Relaxed structures: CsSbO2

Films of CsSbO2 with (001) faces were cut to different thicknesses. Each has the bulk's composition, and bare surfaces. Indices refer to the conventional cell of the ordered crystal (C2/c). The in-plane lattice was held at the bulk's, and all atoms relaxed.

CsSbO2 (C2/c), relaxed in PBEsol (VASP):
{"group": "C2/c", "cell": {"a": 8.084, "b": 9.813, "c": 5.586, "beta": 122.25}, "sites": [["Cs", "4e", 0, 0.3514, 0.75], ["O", "8f", 0.1741, 0.0433, 0.7031], ["Sb", "4e", 0, 0.0818, 0.25]]}

The (001) surface of CsSbO2 (C2/c), 4.7 Å film, relaxed in PBEsol (VASP):
8
Lattice="6.3567 0.0003 0 -1.2171 6.239 0 0 0 15.8051" pbc="T T F"
Cs 0.188 2.28 6.419
Sb 3.329 4.942 6.735
O 5.114 5.563 6.797
O 3.611 2.954 7.081
O 2.877 4.923 8.724
O 1.374 2.314 9.008
Sb 3.159 2.935 9.07
Cs -0.056 5.597 9.386

The (001) surface of CsSbO2 (C2/c), 7.1 Å film, relaxed in PBEsol (VASP):
12
Lattice="6.3567 0.0003 0 -1.2171 6.239 0 0 0 18.1671" pbc="T T F"
Cs 0.112 2.459 6.383
O 5.185 5.247 6.578
Sb 3.322 5.184 6.928
O 2.965 3.228 6.999
O 3.37 4.93 8.977
Sb 3.323 2.908 9.084
Cs 0.182 5.495 9.084
O 1.347 2.475 9.19
Sb 1.089 2.473 11.239
O 2.94 3.198 11.168
O 1.384 0.632 11.589
Cs 3.148 6.145 11.784

The (001) surface of CsSbO2 (C2/c), 9.4 Å film, relaxed in PBEsol (VASP):
16
Lattice="6.3567 0.0003 0 -1.2171 6.239 0 0 0 20.5291" pbc="T T F"
Cs 0.184 2.331 6.46
O 5.265 5.084 6.573
Sb 3.385 4.978 6.812
O 3.09 3.021 6.988
O 3.342 4.862 8.87
Cs 0.202 5.53 9.044
Sb 3.407 2.846 9.104
O 1.496 2.361 9.301
O 3.097 3.215 11.228
Sb 1.186 2.729 11.426
Cs 4.391 0.046 11.485
O 1.251 0.714 11.659
O 1.503 2.555 13.541
Sb 1.208 0.598 13.717
O 5.684 0.492 13.956
Cs 4.409 3.245 14.069
